Relaxed structures: TeAsBr

The crystal structure of TeAsBr was changed from C2/m to P21/m or P3m1. The composition was held, and the atoms and the lattice relaxed within each structure's symmetry.

TeAsBr (C2/m), relaxed in r2SCAN+rVV10 (VASP):
{"group": "C2/m", "cell": {"a": 13.205, "b": 3.941, "c": 8.691, "beta": 130.52}, "sites": [["As", "4i", 0.1239, 0, 0.7537], ["Br", "4i", 0.0766, 0.5, 0.357], ["Te", "4i", 0.1883, 0, 0.114]]}

TeAsBr (C2/m), relaxed in SCAN+rVV10 (VASP):
{"group": "C2/m", "cell": {"a": 13.217, "b": 3.933, "c": 8.7, "beta": 130.88}, "sites": [["As", "4i", 0.1215, 0, 0.7529], ["Br", "4i", 0.0772, 0.5, 0.3562], ["Te", "4i", 0.1908, 0, 0.1162]]}

TeAsBr (C2/m), relaxed in vdW-DF-cx (SIESTA):
{"group": "C2/m", "cell": {"a": 12.887, "b": 3.934, "c": 8.541, "beta": 129.76}, "sites": [["As", "4i", 0.1224, 0, 0.748], ["Br", "4i", 0.0813, 0.5, 0.3622], ["Te", "4i", 0.1823, 0, 0.1152]]}

TeAsBr (P21/m), relaxed in rev-vdW-DF2 (VASP):
{"group": "P2_1/m", "cell": {"a": 6.49, "b": 3.96, "c": 6.855, "beta": 91.31}, "sites": [["As", "2e", 0.0018, 0.25, 0.2377], ["Br", "2e", 0.2709, 0.25, 0.593], ["Te", "2e", 0.2555, 0.75, 0.0893]]}

TeAsBr (P21/m), relaxed in r2SCAN+D3(BJ) (VASP):
{"group": "P2_1/m", "cell": {"a": 6.603, "b": 3.94, "c": 6.793, "beta": 91.38}, "sites": [["As", "2e", 0.001, 0.75, 0.7625], ["Br", "2e", 0.2708, 0.25, 0.5972], ["Te", "2e", 0.2456, 0.75, 0.0904]]}

TeAsBr (P21/m), relaxed in vdW-DF-cx (SIESTA):
{"group": "P2_1/m", "cell": {"a": 6.381, "b": 3.947, "c": 6.791, "beta": 90.59}, "sites": [["As", "2e", 0.0001, 0.25, 0.2413], ["Br", "2e", 0.2772, 0.25, 0.5895], ["Te", "2e", 0.2626, 0.75, 0.0883]]}

TeAsBr (P3m1), relaxed in HSE06+D3 (VASP):
{"group": "P3m1", "cell": {"a": 3.921, "c": 6.393}, "sites": [["As", "1a", 0, 0, 0.9929], ["Br", "1c", "2/3", "1/3", 0.7168], ["Te", "1b", "1/3", "2/3", 0.2374]]}

TeAsBr (P3m1), relaxed in r2SCAN+rVV10 (VASP):
{"group": "P3m1", "cell": {"a": 3.941, "c": 6.411}, "sites": [["As", "1a", 0, 0, 0.9932], ["Br", "1c", "2/3", "1/3", 0.7139], ["Te", "1b", "1/3", "2/3", 0.24]]}

TeAsBr (P3m1), relaxed in SCAN+rVV10 (VASP):
{"group": "P3m1", "cell": {"a": 3.927, "c": 6.434}, "sites": [["As", "1a", 0, 0, 0.9919], ["Br", "1c", "2/3", "1/3", 0.7176], ["Te", "1b", "1/3", "2/3", 0.2376]]}

TeAsBr (P3m1), relaxed in vdW-DF-cx (SIESTA):
{"group": "P3m1", "cell": {"a": 3.946, "c": 6.245}, "sites": [["As", "1a", 0, 0, 0.9914], ["Br", "1c", "2/3", "1/3", 0.7032], ["Te", "1b", "1/3", "2/3", 0.2525]]}
